Relaxed structures: NaFeAlH6

One point defect at a time was put into NaFeAlH6: Na vacancy; Fe vacancy; Al-on-Fe antisite. The perfect cell has 72 atoms. Its lattice was held, and the atoms relaxed.

NaFeAlH6 (P312), relaxed in r2SCAN:
{"group": "P312", "cell": {"a": 4.269, "c": 5.062}, "sites": [["Al", "1f", "2/3", "1/3", 0.5], ["Fe", "1d", "1/3", "2/3", 0.5], ["H", "6l", 0.0395, 0.3831, 0.3057], ["Na", "1a", 0, 0, 0]]}

A neutral Na vacancy in NaFeAlH6 (P312), 72-atom cell, spin-polarized, relaxed in r2SCAN:
{"group": "P312", "cell": {"a": 8.538, "c": 10.125}, "sites": [["Al", "2h", "1/3", "2/3", 0.2554], ["Al", "6l", 0.3306, 0.1653, 0.2467], ["Fe", "2i", "2/3", "1/3", 0.2445], ["Fe", "6l", 0.1657, 0.3351, 0.2551], ["H", "6l", 0.0143, 0.3178, 0.3534], ["H", "6l", 0.0185, 0.1974, 0.6488], ["H", "6l", 0.0248, 0.3285, 0.8446], ["H", "6l", 0.0257, 0.1882, 0.1576], ["H", "6l", 0.171, 0.481, 0.1565], ["H", "6l", 0.1782, 0.4813, 0.6451], ["H", "6l", 0.5162, 0.195, 0.1467], ["H", "6l", 0.5213, 0.1883, 0.6598], ["Na", "1b", 0, 0, 0.5], ["Na", "3j", 0.0001, 0.5, 0], ["Na", "3k", 0.5022, 0.0044, 0.5]]}

A neutral Na vacancy in NaFeAlH6 (P312), 72-atom cell, spin-polarized, relaxed in PBEsol:
{"group": "P312", "cell": {"a": 8.467, "c": 10.336}, "sites": [["Al", "2h", "1/3", "2/3", 0.2596], ["Al", "6l", 0.3271, 0.1587, 0.753], ["Fe", "2i", "2/3", "1/3", 0.2294], ["Fe", "6l", 0.161, 0.3344, 0.2638], ["H", "6l", 0.0064, 0.3055, 0.3619], ["H", "6l", 0.0219, 0.2098, 0.6379], ["H", "6l", 0.0365, 0.1789, 0.1675], ["H", "6l", 0.0456, 0.3607, 0.8293], ["H", "6l", 0.1466, 0.4725, 0.1705], ["H", "6l", 0.194, 0.4782, 0.6329], ["H", "6l", 0.5066, 0.2216, 0.129], ["H", "6l", 0.5403, 0.174, 0.6796], ["Na", "1b", 0, 0, 0.5], ["Na", "3j", 0.5058, 0.0117, 0], ["Na", "3k", 0.0038, 0.5019, 0.5]]}

A neutral Fe vacancy in NaFeAlH6 (P312), 72-atom cell, spin-polarized, relaxed in r2SCAN:
{"group": "P312", "cell": {"a": 8.538, "c": 10.125}, "sites": [["Al", "1e", "2/3", "1/3", 0], ["Al", "1f", "2/3", "1/3", 0.5], ["Al", "3j", 0.1776, 0.3551, 0], ["Al", "3k", 0.1624, 0.3249, 0.5], ["Fe", "1b", 0, 0, 0.5], ["Fe", "3j", 0.5068, 0.0135, 0], ["Fe", "3k", 0.0026, 0.5013, 0.5], ["H", "6l", 0.0055, 0.3599, 0.5992], ["H", "6l", 0.1117, 0.2268, 0.1363], ["H", "6l", 0.1323, 0.4811, 0.3998], ["H", "6l", 0.1399, 0.5644, 0.1024], ["H", "6l", 0.1448, 0.0028, 0.4032], ["H", "6l", 0.3531, 0.0536, 0.9958], ["H", "6l", 0.5046, 0.1465, 0.4043], ["H", "6l", 0.5692, 0.1443, 0.1209], ["Na", "2h", "1/3", "2/3", 0.2669], ["Na", "6l", 0.3115, 0.154, 0.7776]]}

A neutral Fe vacancy in NaFeAlH6 (P312), 72-atom cell, spin-polarized, relaxed in PBEsol:
{"group": "P312", "cell": {"a": 8.467, "c": 10.336}, "sites": [["Al", "1e", "2/3", "1/3", 0], ["Al", "1f", "2/3", "1/3", 0.5], ["Al", "3j", 0.1785, 0.357, 0], ["Al", "3k", 0.1615, 0.323, 0.5], ["Fe", "1b", 0, 0, 0.5], ["Fe", "3j", 0.5066, 0.0131, 0], ["Fe", "3k", 0.0044, 0.5022, 0.5], ["H", "6l", 0.1102, 0.222, 0.1335], ["H", "6l", 0.1251, 0.4779, 0.3964], ["H", "6l", 0.1441, 0.5708, 0.0989], ["H", "6l", 0.1485, 0.0139, 0.4045], ["H", "6l", 0.3559, 0.0604, 0.999], ["H", "6l", 0.3597, 0.0005, 0.5987], ["H", "6l", 0.4975, 0.1424, 0.4072], ["H", "6l", 0.5678, 0.1374, 0.1223], ["Na", "2h", "1/3", "2/3", 0.2672], ["Na", "6l", 0.3107, 0.1537, 0.7838]]}

A neutral Al-on-Fe antisite in NaFeAlH6 (P312), 72-atom cell, relaxed in r2SCAN:
{"group": "P312", "cell": {"a": 8.538, "c": 10.125}, "sites": [["Al", "1a", 0, 0, 0], ["Al", "1e", "2/3", "1/3", 0], ["Al", "1f", "2/3", "1/3", 0.5], ["Al", "3j", 0.1832, 0.3664, 0], ["Al", "3k", 0.1661, 0.3322, 0.5], ["Fe", "1b", 0, 0, 0.5], ["Fe", "3j", 0.5006, 0.0012, 0], ["Fe", "3k", 0.0003, 0.5001, 0.5], ["H", "6l", 0.004, 0.1459, 0.4024], ["H", "6l", 0.0085, 0.3606, 0.5981], ["H", "6l", 0.0394, 0.1764, 0.8968], ["H", "6l", 0.138, 0.4893, 0.4019], ["H", "6l", 0.1395, 0.5092, 0.8949], ["H", "6l", 0.351, 0.0107, 0.0841], ["H", "6l", 0.5084, 0.1476, 0.4022], ["H", "6l", 0.5181, 0.147, 0.8965], ["Na", "2h", "1/3", "2/3", 0.2658], ["Na", "6l", 0.3431, 0.1684, 0.7454]]}

A neutral Al-on-Fe antisite in NaFeAlH6 (P312), 72-atom cell, relaxed in PBEsol:
{"group": "P312", "cell": {"a": 8.467, "c": 10.336}, "sites": [["Al", "1a", 0, 0, 0], ["Al", "1e", "2/3", "1/3", 0], ["Al", "1f", "2/3", "1/3", 0.5], ["Al", "3j", 0.1876, 0.3752, 0], ["Al", "3k", 0.1658, 0.3315, 0.5], ["Fe", "1b", 0, 0, 0.5], ["Fe", "3j", 0.5023, 0.0047, 0], ["Fe", "3k", 0.5001, 0.0002, 0.5], ["H", "6l", 0.055, 0.1811, 0.8932], ["H", "6l", 0.1387, 0.4945, 0.4032], ["H", "6l", 0.1389, 0.5278, 0.8936], ["H", "6l", 0.1458, 0.0056, 0.4045], ["H", "6l", 0.3547, 0.0357, 0.0627], ["H", "6l", 0.3578, 0.0006, 0.5968], ["H", "6l", 0.4996, 0.143, 0.4042], ["H", "6l", 0.5279, 0.1418, 0.8896], ["Na", "2h", "1/3", "2/3", 0.2696], ["Na", "6l", 0.3421, 0.1706, 0.2498]]}
